HfNiGeSi (P21/m)

The starting structure is that of NiSi (Pnma), with 1/2 of the Si replaced by Ge and 1/2 of the Ni replaced by Hf in one ordered arrangement.

PBEsol: plane-wave DFT (GPAW), gave the structure
PET-OMat-S: machine-learned potential, relaxed for itself

Computing times, on virtual CPUs of a shared server
Method | k-points | One run
PBEsol (GPAW) | 7×10×6 | 3.3 min on 8 CPUs
r2SCAN (VASP) | 7×10×6 | not given
PET-OMat-S | n/a | under 1 s on 1 CPU
One run is the wall time to compute the 8-atom cell from scratch, at fixed geometry with those k-points, plus any analysis of its bands, orbitals and charges, which differs between methods.

The density of states is a broadened average over interpolated bands, and can be 20% or more from the value at the Fermi level itself. The properties listed below are for a state with no moment on Ni.

Property | Method and value
Formation energy (eV/atom) | PBEsol gives −0.461, PET-OMat-S gives −0.403
Volume per atom (Å³) | PBEsol gives 16.22, PET-OMat-S gives 16.58
Bulk modulus (GPa) | PET-OMat-S gives 128
Density of states at E_F (states/eV per atom) | PBEsol gives 0.47

It has no band gap in PBEsol, and the states at the Fermi level are mainly Hf d and Ni d.

At 0 K, PET-OMat-S finds no imaginary vibration in a supercell of 64 atoms.

The crystal is monoclinic, P21/m (No. 11), with a = 5.517 Å, b = 3.673 Å, c = 6.402 Å, β = 90.0°. Its sites are Si 2e (0.660, 1/4, 0.080); Ni 2e (0.497, 1/4, 0.751); Ge 2e (0.301, 1/4, 0.416); Hf 2e (0.008, 1/4, 0.767).